Relaxed structures: PtCu2

Films of PtCu2 with (100) faces were cut to different thicknesses. Each has the bulk's composition, and bare surfaces. Indices refer to the conventional cell of the ordered crystal (C2/m). On the cubic axes of the simpler crystal in which Cu and Pt aren't told apart, (100) is of the type {110}. The in-plane lattice was held at the bulk's, and all atoms relaxed.

PtCu2 (C2/m), relaxed in PBE (VASP):
{"group": "C2/m", "cell": {"a": 8.225, "b": 3.833, "c": 5.272, "beta": 106.11}, "sites": [["Cu", "2a", 0, 0, 0], ["Cu", "2c", 0, 0, 0.5], ["Cu", "4i", 0.1686, 0.5, 0.835], ["Pt", "4i", 0.1616, 0.5, 0.3235]]}

The (100) surface of PtCu2 (C2/m), 4.0 Å film, relaxed in PBE (VASP):
6
Lattice="3.8326 0 0 0 5.2719 0 0 0 15.6653" pbc="T T F"
Cu 0 0.171 6.535
Pt 0 2.806 6.636
Cu 1.916 1.487 7.833
Cu 1.916 4.123 7.833
Pt 0 0.168 9.03
Cu 0 2.804 9.13

The (100) surface of PtCu2 (C2/m), 7.9 Å film, relaxed in PBE (VASP):
12
Lattice="3.8326 0 0 0 5.2719 0 0 0 19.6171" pbc="T T F"
Cu 0 0.227 6.558
Pt 0 2.868 6.65
Cu 1.916 1.527 7.788
Cu 1.916 4.181 7.79
Pt 0 0.213 9.101
Cu 0 2.881 9.192
Cu 1.916 4.217 10.425
Pt 1.916 1.613 10.516
Cu 0 0.299 11.829
Cu 0 2.917 11.827
Pt 1.916 4.23 12.967
Cu 1.916 1.599 13.059

The (100) surface of PtCu2 (C2/m), 11.9 Å film, relaxed in PBE (VASP):
18
Lattice="3.8326 0 0 0 5.2719 0 0 0 23.5688" pbc="T T F"
Cu 0 0.22 6.563
Pt 0 2.861 6.649
Cu 1.916 1.522 7.776
Cu 1.916 4.188 7.78
Pt 0 0.229 9.112
Cu 0 2.906 9.19
Cu 1.916 4.253 10.442
Pt 1.916 1.655 10.514
Cu 0 0.339 11.784
Cu 0 2.975 11.784
Cu 1.916 1.697 13.127
Pt 1.916 4.294 13.055
Cu 0 3.043 14.379
Pt 0 0.449 14.457
Cu 1.916 1.761 15.789
Cu 1.916 4.428 15.792
Pt 0 3.089 16.92
Cu 0 0.457 17.006

The (100) surface of PtCu2 (C2/m), 15.8 Å film, relaxed in PBE (VASP):
24
Lattice="3.8326 0 0 0 5.2719 0 0 0 27.5206" pbc="T T F"
Cu 0 0.188 6.564
Pt 0 2.83 6.646
Cu 1.916 1.492 7.778
Cu 1.916 4.155 7.783
Pt 0 0.197 9.112
Cu 0 2.876 9.189
Cu 1.916 4.229 10.449
Pt 1.916 1.631 10.512
Cu 0 0.327 11.779
Cu 0 2.968 11.782
Cu 1.916 1.717 13.122
Pt 1.916 4.307 13.069
Cu 0 3.084 14.399
Pt 0 0.494 14.452
Cu 1.916 1.832 15.739
Cu 1.916 4.473 15.741
Pt 0 3.17 17.008
Cu 0 0.572 17.071
Cu 1.916 1.924 18.332
Pt 1.916 4.603 18.408
Cu 0 0.646 19.738
Cu 0 3.309 19.743
Pt 1.916 1.971 20.874
Cu 1.916 4.613 20.957
